CoSc2O (R-3m)

This crystal was modelled from MgSc2O (R-3m) by replacing Mg by Co.

r2SCAN: meta-GGA DFT (our DFT code), gave the structure
HSE06: hybrid DFT (our DFT code), relaxed for itself
PBEsol: plane-wave DFT (our DFT code), relaxed for itself

Computing times, on virtual CPUs of a shared AMD EPYC server
Method | k-points | One run
r2SCAN (our DFT code) | 14×14×14 | 64 s on 1 CPU
PBEsol (our DFT code) | 14×14×14 | 45 s on 1 CPU
r2SCAN+rVV10 (our DFT code) | 14×14×14 | 40 s on 1 CPU
HSE06 (our DFT code) | 11×11×11 | 32 s on 6 CPUs
RPA@r2SCAN (VASP) | n/a | not given
One run is the wall time to compute the 4-atom cell from scratch, at fixed geometry with those k-points, plus any analysis of its bands, orbitals and charges, which differs between methods. The RPA's time for a cell covers about twenty starts of its program, on the primitive cell and several k-meshes, which count as one run.

The properties listed below are for a state with no moment on Co. HSE06 tends to make a metal's bands too wide and its moments too large, so a GGA is often nearer to measurement. The density of states is a broadened average over interpolated bands, and can be 20% or more from the value at the Fermi level itself.

Property | r2SCAN | HSE06 | PBEsol
Formation energy (eV/atom) | −1.527 | −1.381 | −1.525
Volume per atom (Å³) | 13.55 | 13.50 | 13.22
Bulk modulus (GPa) | 138 | 139 | 140
Density of states at E_F (states/eV per atom) | 0.70 | 0.46 | 0.68
Shear modulus (GPa) | 63 | n/a | 60
Debye temperature from elasticity (K) | 493 | n/a | 481

It has no band gap in r2SCAN, and the states at the Fermi level are mainly Sc d and Co d. It has none in HSE06 either. The machine-learned potential SevenNet-l3i5 has no result, as it relaxes the crystal to another structure.

At 0 K, PBEsol finds no imaginary vibration at the zone centre. The RPA's numerical error is about 5 meV per atom in a crystal with a clear gap and 15 in one without, or at times three times that, so it doesn't resolve smaller differences. Its formation energies count from magnetic elements whose own energies can be 0.1 to 0.2 eV per atom off. In RPA@r2SCAN (VASP), at the r2SCAN geometry, this crystal's formation energy from the elements is −1.534 eV/atom.

data_CoSc2O
_symmetry_space_group_name_H-M 'R-3m'
_symmetry_Int_Tables_number 166
_cell_length_a 3.105
_cell_length_b 3.105
_cell_length_c 19.474
_cell_angle_alpha 90
_cell_angle_beta 90
_cell_angle_gamma 120
loop_
_atom_site_label
_atom_site_fract_x
_atom_site_fract_y
_atom_site_fract_z
O1 0 0 0.5
Co1 0 0 0
Sc1 0 0 0.2377